Computed properties of La6ZnSnC2 (P4/mmm)

This crystal was built from La6ZnGeC2 (P4/mmm; itself made from La3AlC by substitution) by replacing Ge by Sn.

Method
The geometry is from PBEsol (VASP, 520 eV cutoff) under symmetry constraints. Values from the machine-learned potential SevenNet-l3i5 follow a separate relaxation.

Computing times, on virtual CPUs of a shared server
Method | k-points | One run
PBEsol (VASP) | 6×6×3 | 3.1 min on 6 CPUs
SevenNet-l3i5 | n/a | under 1 s on 1 CPU
One run is the wall time to compute the 10-atom cell from scratch, at fixed geometry with those k-points, plus any analysis of its bands, orbitals and charges, which differs between methods.

A machine-learned potential finds that this structure, once disturbed, distorts and gains at least 9 meV per atom. The density of states is a broadened average over interpolated bands, and can be 20% or more from the value at the Fermi level itself. The formation energy's elemental references include diamond-cubic C.

Properties
Property | PBEsol | SevenNet-l3i5
Formation energy (eV/atom) | −0.270 | −0.354
Volume per atom (Å³) | 26.97 | 28.54
Density of states at E_F (states/eV per atom) | 0.93 | n/a

It has no band gap in PBEsol. LDA in the program GPAW has no result, as it didn't converge within the allowed steps.

Stability
At 0 K, SevenNet-l3i5 finds it unstable, with imaginary vibration at the zone centre (down to 104i cm⁻¹).

Structure
data_La6ZnSnC2
_symmetry_space_group_name_H-M 'P4/mmm'
_symmetry_Int_Tables_number 123
_cell_length_a 5.129
_cell_length_b 5.129
_cell_length_c 10.251
_cell_angle_alpha 90
_cell_angle_beta 90
_cell_angle_gamma 90
loop_
_atom_site_label
_atom_site_fract_x
_atom_site_fract_y
_atom_site_fract_z
C1 0.5 0.5 0.2488
Zn1 0 0 0.5
Sn1 0 0 0
La1 0 0.5 0.2542
La2 0.5 0.5 0
La3 0.5 0.5 0.5